Ge2BiTaO6 (Amm2)

This crystal was modelled from Pb2SbTaO6 (Amm2; itself made from PbZrO3 by substitution) by replacing Sb by Bi, then replacing Pb by Ge.

Method
VASP relaxed the cell in PBEsol, with PBE PAW potentials (O, Ge_d, Ta_pv, Bi_d), a 520 eV cutoff, Gaussian smearing of 0.02 eV. That geometry also served for the hybrid HSE06@PBE (GPAW). A copy was also relaxed with the machine-learned potential MACE-MPA-0.

Computing times, on virtual CPUs of a shared server
Method | k-points | One run
PBEsol (VASP) | 3×5×5 | not given
r2SCAN (VASP) | 3×5×5 | not given
HSE06@PBE (GPAW) | 2×3×3 | 2.1 min on 2 CPUs
MACE-MPA-0 | n/a | under 1 s on 1 CPU
One run is the wall time to compute the 10-atom cell from scratch, at fixed geometry with those k-points, plus any analysis of its bands, orbitals and charges, which differs between methods.

A machine-learned potential finds that this structure, once disturbed, distorts and gains at least 33 meV per atom. The HSE06@PBE k-mesh misses a band edge, which was reached by a step of 0.43 eV along the PBEsol bands. Spin-orbit coupling is left out of the properties listed below, though the crystal holds Bi. In PBEsol, the conduction edge lies off the points of symmetry and was only roughly located, which at times puts the electron mass 10% or more off.

Structure
The crystal is orthorhombic (Amm2). Its primitive cell in extended XYZ format, in Å:
10
Lattice="0 7.9332 0 -3.3339 0 2.8652 3.3339 0 2.8652" pbc="T T T"
O 1.449 0 1.72
O -1.449 0 1.72
O 0 6.058 3.493
O -1.173 3.967 4.654
O 1.173 3.967 4.654
O 0 1.875 3.493
Bi 0 3.967 2.519
Ta 0 0 2.827
Ge 0 5.48 5.264
Ge 0 2.453 5.264

Stability
At 0 K, MACE-MPA-0 finds it unstable against strain.

Properties
Method | Band gap (eV) | Formation energy (eV/atom) | Volume per atom (Å³) | Harmonic-mean electron mass (m_e)
PBEsol | 2.10 | −1.679 | 15.16 | 1.100
HSE06@PBE | 3.12 | n/a | n/a | n/a
MACE-MPA-0 | n/a | −1.819 | 16.04 | n/a

In PBEsol the gap is indirect; the valence edge is mainly O p.